Relaxed structures: InSbF6

In InSbF6, one In atom in 4 was replaced by Ti or Pb. All runs used one cell of 32 atoms, in which the atoms and the lattice relaxed.

InSbF6 (C2/m), relaxed in r2SCAN+rVV10:
{"group": "C2/m", "cell": {"a": 9.757, "b": 6.049, "c": 5.626, "beta": 124.62}, "sites": [["F", "4i", 0.2432, 0, 0.1101], ["F", "8j", 0.065, 0.2433, 0.3073], ["In", "2a", 0, 0, 0], ["Sb", "2d", 0, 0.5, 0.5]]}

InSbF6 (C2/m), relaxed in HSE06:
{"group": "C2/m", "cell": {"a": 10.401, "b": 6.044, "c": 6.005, "beta": 125.25}, "sites": [["F", "4i", 0.2436, 0, 0.2021], ["F", "8j", 0.0207, 0.2438, 0.2644], ["In", "2a", 0, 0, 0], ["Sb", "2d", 0, 0.5, 0.5]]}

InSbF6 (C2/m), relaxed in PBE0:
{"group": "C2/m", "cell": {"a": 10.398, "b": 6.043, "c": 6.004, "beta": 125.25}, "sites": [["F", "4i", 0.2436, 0, 0.2016], ["F", "8j", 0.0209, 0.2437, 0.2645], ["In", "2a", 0, 0, 0], ["Sb", "2d", 0, 0.5, 0.5]]}

Ti substituting for In in InSbF6 (C2/m), 1 in 4, spin-polarized, relaxed in r2SCAN (doubtful: the cells may differ in a second way, such as a distortion that only some of them made, so their differences needn't come from the stated change):
{"group": "C2/m", "cell": {"a": 10.858, "b": 12.473, "c": 9.745, "beta": 123.62}, "sites": [["F", "4i", 0.153, 0, 0.2309], ["F", "4i", 0.183, 0.5, 0.2523], ["F", "8j", 0.0903, 0.381, 0.935], ["F", "8j", 0.103, 0.3354, 0.4362], ["F", "8j", 0.1033, 0.1177, 0.9615], ["F", "8j", 0.1079, 0.1032, 0.4571], ["F", "8j", 0.18, 0.2272, 0.7435], ["In", "2b", 0, 0.5, 0], ["In", "4h", 0, 0.2284, 0.5], ["Sb", "4e", 0.25, 0.25, 0], ["Sb", "4i", 0.2251, 0.5, 0.4903], ["Ti", "2a", 0, 0, 0]]}

Ti substituting for In in InSbF6 (C2/m), 1 in 4, spin-polarized, relaxed in PBEsol (doubtful: it relaxed to a cell whose proportions differ from the given one's by over 8%):
{"group": "C2/m", "cell": {"a": 11.555, "b": 12.137, "c": 10.045, "beta": 123.83}, "sites": [["F", "4i", 0.128, 0, 0.2236], ["F", "4i", 0.1663, 0.5, 0.2529], ["F", "8j", 0.0981, 0.3544, 0.4444], ["F", "8j", 0.0991, 0.378, 0.9535], ["F", "8j", 0.1107, 0.1165, 0.982], ["F", "8j", 0.1111, 0.1134, 0.4716], ["F", "8j", 0.1609, 0.2355, 0.7435], ["In", "2b", 0, 0.5, 0], ["In", "4h", 0, 0.2386, 0.5], ["Sb", "4e", 0.25, 0.25, 0], ["Sb", "4i", 0.2379, 0.5, 0.4949], ["Ti", "2a", 0, 0, 0]]}

Ti substituting for In in InSbF6 (C2/m), 1 in 4, spin-polarized, relaxed in r2SCAN+rVV10 (doubtful: the cells may differ in a second way, such as a distortion that only some of them made, so their differences needn't come from the stated change):
{"group": "C2/m", "cell": {"a": 10.236, "b": 12.587, "c": 9.288, "beta": 122.01}, "sites": [["F", "4i", 0.0508, 0, 0.2319], ["F", "4i", 0.0557, 0.5, 0.2564], ["F", "8j", 0.0455, 0.2735, 0.7463], ["F", "8j", 0.1519, 0.1173, 0.0619], ["F", "8j", 0.1612, 0.3998, 0.5606], ["F", "8j", 0.1642, 0.3831, 0.08], ["F", "8j", 0.1743, 0.1691, 0.5713], ["In", "2b", 0, 0.5, 0], ["In", "4h", 0, 0.2757, 0.5], ["Sb", "4e", 0.25, 0.25, 0], ["Sb", "4i", 0.2292, 0, 0.514], ["Ti", "2a", 0, 0, 0]]}

Ti substituting for In in InSbF6 (C2/m), 1 in 4, spin-polarized, relaxed in HSE06 (doubtful: it relaxed to a cell whose proportions differ from the given one's by over 8%):
{"group": "C2/m", "cell": {"a": 11.602, "b": 12.263, "c": 10.036, "beta": 123.19}, "sites": [["F", "4i", 0.0948, 0, 0.2265], ["F", "4i", 0.1489, 0.5, 0.255], ["F", "8j", 0.1061, 0.3797, 0.9683], ["F", "8j", 0.1097, 0.3448, 0.461], ["F", "8j", 0.1235, 0.1081, 0.4936], ["F", "8j", 0.1272, 0.1197, 0.0131], ["F", "8j", 0.1412, 0.226, 0.7435], ["In", "2b", 0, 0.5, 0], ["In", "4h", 0, 0.2336, 0.5], ["Sb", "4e", 0.25, 0.25, 0], ["Sb", "4i", 0.2398, 0.5, 0.5011], ["Ti", "2a", 0, 0, 0]]}

Ti substituting for In in InSbF6 (C2/m), 1 in 4, spin-polarized, relaxed in PBE0 (doubtful: it relaxed to a cell whose proportions differ from the given one's by over 8%):
{"group": "C2/m", "cell": {"a": 11.595, "b": 12.265, "c": 10.032, "beta": 123.19}, "sites": [["F", "4i", 0.095, 0, 0.2266], ["F", "4i", 0.1491, 0.5, 0.2548], ["F", "8j", 0.1059, 0.3798, 0.968], ["F", "8j", 0.1097, 0.3446, 0.4609], ["F", "8j", 0.1234, 0.108, 0.4934], ["F", "8j", 0.1271, 0.1196, 0.013], ["F", "8j", 0.1415, 0.2259, 0.7435], ["In", "2b", 0, 0.5, 0], ["In", "4h", 0, 0.2335, 0.5], ["Sb", "4e", 0.25, 0.25, 0], ["Sb", "4i", 0.2397, 0.5, 0.501], ["Ti", "2a", 0, 0, 0]]}

Pb substituting for In in InSbF6 (C2/m), 1 in 4, relaxed in r2SCAN (doubtful: the cells may differ in a second way, such as a distortion that only some of them made, so their differences needn't come from the stated change):
{"group": "C2/m", "cell": {"a": 11.095, "b": 12.7, "c": 9.732, "beta": 122.5}, "sites": [["F", "4i", 0.0537, 0, 0.2764], ["F", "4i", 0.0963, 0.5, 0.2487], ["F", "8j", 0.0797, 0.2213, 0.7533], ["F", "8j", 0.1391, 0.3812, 0.0196], ["F", "8j", 0.1494, 0.334, 0.53], ["F", "8j", 0.1507, 0.105, 0.5532], ["F", "8j", 0.1642, 0.143, 0.0845], ["In", "2b", 0, 0.5, 0], ["In", "4h", 0, 0.2281, 0.5], ["Pb", "2a", 0, 0, 0], ["Sb", "4e", 0.25, 0.25, 0], ["Sb", "4i", 0.2484, 0.5, 0.5116]]}

Pb substituting for In in InSbF6 (C2/m), 1 in 4, relaxed in PBEsol (doubtful: it relaxed to a cell whose proportions differ from the given one's by over 8%):
{"group": "C2/m", "cell": {"a": 11.735, "b": 12.377, "c": 10.242, "beta": 124.68}, "sites": [["F", "4i", 0.1353, 0.5, 0.2408], ["F", "4i", 0.1944, 0, 0.2696], ["F", "8j", 0.0989, 0.1356, 0.9412], ["F", "8j", 0.1041, 0.3868, 0.4633], ["F", "8j", 0.1103, 0.1492, 0.4674], ["F", "8j", 0.1192, 0.378, 0.9868], ["F", "8j", 0.1572, 0.2701, 0.7477], ["In", "2b", 0, 0.5, 0], ["In", "4h", 0, 0.2621, 0.5], ["Pb", "2a", 0, 0, 0], ["Sb", "4e", 0.25, 0.25, 0], ["Sb", "4i", 0.2468, 0, 0.498]]}

Pb substituting for In in InSbF6 (C2/m), 1 in 4, relaxed in r2SCAN+rVV10 (doubtful: the cells may differ in a second way, such as a distortion that only some of them made, so their differences needn't come from the stated change):
{"group": "C2/m", "cell": {"a": 10.497, "b": 12.761, "c": 9.205, "beta": 120.12}, "sites": [["F", "4i", 0.0419, 0, 0.2845], ["F", "4i", 0.0709, 0.5, 0.254], ["F", "8j", 0.0628, 0.2223, 0.7586], ["F", "8j", 0.1525, 0.3831, 0.0435], ["F", "8j", 0.1551, 0.3307, 0.5343], ["F", "8j", 0.1607, 0.1025, 0.5719], ["F", "8j", 0.1689, 0.1446, 0.1039], ["In", "2b", 0, 0.5, 0], ["In", "4h", 0, 0.2232, 0.5], ["Pb", "2a", 0, 0, 0], ["Sb", "4e", 0.25, 0.25, 0], ["Sb", "4i", 0.2442, 0.5, 0.5173]]}
